Relaxed structures: BeTe

The crystal structure of BeTe was changed from zinc blende to wurtzite, NiAs type or rocksalt. The composition was held, and the atoms and the lattice relaxed within each structure's symmetry.

BeTe (P63/mmc), unstable to distortion according to a learned potential, relaxed in PBE (GPAW):
{"group": "P6_3/mmc", "cell": {"a": 3.844, "c": 6.023}, "sites": [["Be", "2a", 0, 0, 0], ["Te", "2c", "1/3", "2/3", 0.25]]}

BeTe (Fm-3m), unstable to distortion according to a learned potential, relaxed in PBE (GPAW):
{"group": "Fm-3m", "cell": {"a": 5.355}, "sites": [["Be", "4a", 0, 0, 0], ["Te", "4b", 0, 0, 0.5]]}
